Relaxed structures: WO3

In WO3, every O atom was replaced by S or Se. Each began in the structure of WO3, and the atoms and the lattice relaxed within its symmetry.

WO3 (Pm-3m), relaxed in RPBE (SIESTA):
{"group": "Pm-3m", "cell": {"a": 3.853}, "sites": [["O", "3d", 0, 0, 0.5], ["W", "1a", 0, 0, 0]]}

WS3 (Pm-3m), unstable to distortion according to a learned potential, relaxed in AM05 (VASP):
{"group": "Pm-3m", "cell": {"a": 4.638}, "sites": [["S", "3d", 0, 0, 0.5], ["W", "1a", 0, 0, 0]]}

WS3 (Pm-3m), unstable to distortion according to a learned potential, relaxed in RPBE (SIESTA):
{"group": "Pm-3m", "cell": {"a": 4.72}, "sites": [["S", "3d", 0, 0, 0.5], ["W", "1a", 0, 0, 0]]}

WSe3 (Pm-3m), unstable to distortion according to a learned potential, relaxed in AM05 (VASP):
{"group": "Pm-3m", "cell": {"a": 4.889}, "sites": [["Se", "3d", 0, 0, 0.5], ["W", "1a", 0, 0, 0]]}

WSe3 (Pm-3m), unstable to distortion according to a learned potential, relaxed in RPBE (SIESTA):
{"group": "Pm-3m", "cell": {"a": 5.024}, "sites": [["Se", "3d", 0, 0, 0.5], ["W", "1a", 0, 0, 0]]}
